Relaxed structures: K2PtBr6

Films of K2PtBr6 with (111) faces were cut to different thicknesses. Each has the bulk's composition, and bare surfaces. The in-plane lattice was held at the bulk's, and all atoms relaxed.

K2PtBr6 (Fm-3m), relaxed in PBE (Quantum ESPRESSO):
{"group": "Fm-3m", "cell": {"a": 10.537}, "sites": [["Br", "24e", 0, 0, 0.2374], ["K", "8c", 0.25, 0.25, 0.25], ["Pt", "4a", 0, 0, 0]]}

The (111) surface of K2PtBr6 (Fm-3m), 6.1 Å film, relaxed in PBE (Quantum ESPRESSO):
9
Lattice="7.4504 0 0 -3.7252 6.4523 0 0 0 16.051" pbc="T T F"
Br -1.766 3.282 6.567
Br 1.766 3.282 6.567
Br 0 6.341 6.567
K 0 0 6.927
Pt 0 4.302 8.026
K 3.725 2.151 9.124
Br 0 2.262 9.484
Br -1.766 5.321 9.484
Br 1.766 5.321 9.484

The (111) surface of K2PtBr6 (Fm-3m), 12.2 Å film, relaxed in PBE (Quantum ESPRESSO):
18
Lattice="7.4504 0 0 -3.7252 6.4523 0 0 0 22.153" pbc="T T F"
Br -1.777 3.275 6.572
Br 1.777 3.275 6.572
Br 0 6.354 6.572
K 0 0 6.898
Pt 0 4.302 8.002
K 3.725 2.151 9.451
Br 0 2.271 9.474
Br -1.759 5.317 9.474
Br 1.759 5.317 9.474
Br 1.966 1.135 12.679
Br 5.484 1.135 12.679
Br 3.725 4.182 12.679
K 0 4.302 12.702
Pt 3.725 2.151 14.151
K 0 0 15.255
Br 3.725 0.099 15.581
Br 1.948 3.177 15.581
Br 5.502 3.177 15.581

The (111) surface of K2PtBr6 (Fm-3m), 18.3 Å film, relaxed in PBE (Quantum ESPRESSO):
27
Lattice="7.4504 0 0 -3.7252 6.4523 0 0 0 28.255" pbc="T T F"
Br -1.778 3.275 6.574
Br 1.778 3.275 6.574
Br 0 6.354 6.574
K 0 0 6.892
Pt 0 4.302 8.002
K 3.725 2.151 9.475
Br 0 2.27 9.475
Br -1.759 5.317 9.475
Br 1.759 5.317 9.475
K 0 4.302 12.642
Br 1.957 1.13 12.682
Br 5.494 1.13 12.682
Br 3.725 4.193 12.682
Pt 3.725 2.151 14.128
K 0 0 15.613
Br 3.725 0.109 15.573
Br 1.957 3.172 15.573
Br 5.494 3.172 15.573
Br 0 2.031 18.78
K 3.725 2.151 18.78
Br -1.966 5.437 18.78
Br 1.966 5.437 18.78
Pt 0 0 20.253
K 0 4.302 21.363
Br 1.778 1.026 21.681
Br 5.673 1.026 21.681
Br 3.725 4.4 21.681
